Relaxed structures: Co2AuCu2In

Hydrostatic pressure was applied to Co2AuCu2In. The atoms and the lattice relaxed at each pressure.

Co2AuCu2In (P3m1), at 4 GPa, spin-polarized, relaxed in PBEsol (VASP):
{"group": "P3m1", "cell": {"a": 4.173, "c": 5.193}, "sites": [["Au", "1a", 0, 0, 0.1785], ["Co", "1a", 0, 0, 0.6639], ["Co", "1b", "1/3", "2/3", 0.9901], ["Cu", "1b", "1/3", "2/3", 0.4918], ["Cu", "1c", "2/3", "1/3", 0.345], ["In", "1c", "2/3", "1/3", 0.8307]]}

Co2AuCu2In (P3m1), at 8 GPa, spin-polarized, relaxed in PBEsol (VASP):
{"group": "P3m1", "cell": {"a": 4.145, "c": 5.155}, "sites": [["Au", "1a", 0, 0, 0.1784], ["Co", "1a", 0, 0, 0.6642], ["Co", "1b", "1/3", "2/3", 0.9895], ["Cu", "1b", "1/3", "2/3", 0.4916], ["Cu", "1c", "2/3", "1/3", 0.3454], ["In", "1c", "2/3", "1/3", 0.831]]}

Co2AuCu2In (P3m1), at 16 GPa, spin-polarized, relaxed in PBEsol (VASP):
{"group": "P3m1", "cell": {"a": 4.097, "c": 5.087}, "sites": [["Au", "1a", 0, 0, 0.1782], ["Co", "1a", 0, 0, 0.6646], ["Co", "1b", "1/3", "2/3", 0.9886], ["Cu", "1b", "1/3", "2/3", 0.491], ["Cu", "1c", "2/3", "1/3", 0.3461], ["In", "1c", "2/3", "1/3", 0.8315]]}
